YLuCo6B4 (P6/mmm)

YLuCo6B4 was derived from YCo3B2 (P6/mmm) by replacing 50% of the Y by Lu in an ordered pattern.

Structure relaxed by PBEsol in the program VASP. Relaxed separately: the machine-learned potential PET-OMAD-S.

Computing times, on virtual CPUs of a shared Intel Xeon server
Method | k-points | One run
PBEsol (VASP) | 7×7×5 | 3.1 min on 1 CPU
r2SCAN (VASP) | 7×7×5 | 7.2 min on 2 CPUs
PET-OMAD-S | n/a | under 1 s on 1 CPU
One run is the wall time to compute the 12-atom cell from scratch, at fixed geometry with those k-points, plus any analysis of its bands, orbitals and charges, which differs between methods.

The properties listed below are for a state with no moment on Co. The thermal expansion is from quasi-harmonic theory to first order, for the perfect crystal. Against 85 measured crystals, PBEsol's mean coefficient was typically 8% off in insulators and 12% in metals, mostly too low, and one time in ten a quarter off or more. The phonons were computed in supercells, with k-meshes of their own and a smearing of 0.3 eV. The learned potential's expansion is only a rough guide: typically 10% off PBEsol's, and at times a third or more. A metal's electrons add a small part, which the learned potential leaves out. The heat capacity is that of harmonic phonons and any free electrons at the static lattice, with the work of expansion. Against 97 measured crystals, PBEsol's heat capacity was typically 1.5% off, and one time in ten 5% or more.

The crystal is hexagonal (P6/mmm). Its primitive cell in POSCAR format:
YLuCo6B4
1.0
4.9165 0 0
-2.4583 4.2579 0
0 0 5.9623
B Co Lu Y
4 6 1 1
Direct
0.3333 0.6667 0
0.3333 0.6667 0.5
0.6667 0.3333 0
0.6667 0.3333 0.5
0.5 0 0.2482
0.5 0 0.7518
0.5 0.5 0.2482
0.5 0.5 0.7518
0 0.5 0.2482
0 0.5 0.7518
0 0 0
0 0 0.5

Method | Formation energy (eV/atom) | Volume per atom (Å³) | Mean linear thermal expansion coefficient at 300 K (10⁻⁶/K) | Heat capacity at constant pressure at 300 K (J/(K·mol of atoms))
PBEsol | −0.576 | 10.40 | 7.50 | 21.1
PET-OMAD-S | n/a | 10.38 | 9.67 | 21.0

It has no band gap in PBEsol, and the states at the Fermi level are mainly Co d.

At 0 K, PBEsol finds no imaginary vibration at the zone centre.